Ge10SiC (Cm)

The starting structure is that of Ge (P6_3/mmc), with 1/12 of the Ge replaced by C and 1/12 of the Ge replaced by Si in one ordered arrangement.

How was it computed?
r2SCAN: meta-GGA DFT (our DFT code), gave the structure
PET-OMAD-S: machine-learned potential, relaxed for itself

Computing times, on virtual CPUs of a shared AMD EPYC server
Method | k-points | One run
r2SCAN (our DFT code) | 9×9×4 | 2.6 min on 2 CPUs
rMS-RPBEl (VASP) | 9×9×4 | not given
r2SCAN+SOC (our DFT code) | 9×9×4 | 3 min on 6 CPUs
HSE06 (our DFT code) | 9×9×4 | 88 s on 16 CPUs
PET-OMAD-S | n/a | under 1 s on 1 CPU
One run is the wall time to compute the 12-atom cell from scratch, at fixed geometry with those k-points, plus any analysis of its bands, orbitals and charges, which differs between methods.

The formation energy's elemental references include diamond-cubic C. The density of states is a broadened average over interpolated bands, and can be 20% or more from the value at the Fermi level itself. The k-mesh alone can make changes of about 3% in the density of states, so its trend here is hardly resolved.

Where are the atoms?
The crystal is monoclinic (Cm). Its primitive cell in fractional coordinates:
a, b, c = 3.856, 7.448, 9.25 Å; α, β, γ = 105.55°, 90°, 105°
C 0.0922 0.1844 0.2482
Si 0.6313 0.2626 0.7085
Ge 0.9106 0.8212 0.7498
Ge 0.0382 0.0763 0.6259
Ge 0.7491 0.4982 0.5708
Ge 0.2266 0.4531 0.4025
Ge 0.9819 0.9639 0.3528
Ge 0.3718 0.7435 0.2964
Ge 0.5786 0.1573 0.1247
Ge 0.2971 0.5942 0.0317
Ge 0.6956 0.3912 0.974
Ge 0.427 0.854 0.9147

What does the calculation predict?
Formation energy (eV/atom): r2SCAN gives 0.222, PET-OMAD-S gives 0.193
Volume per atom (Å³): r2SCAN gives 20.54, PET-OMAD-S gives 20.41
Bulk modulus (GPa): PET-OMAD-S gives 75
Density of states within 0.4 eV of E_F (states/eV per atom): r2SCAN gives 0.08

It has no band gap in r2SCAN, and the states at the Fermi level are mainly Ge p. It has none in HSE06 either. The tight-binding model GFN1-xTB disagrees on the volume per atom, giving 22.04 Å³.

What is known of its stability?
At 0 K, PET-OMAD-S finds no imaginary vibration in a supercell of 24 atoms. In r2SCAN it is unstable against its elements.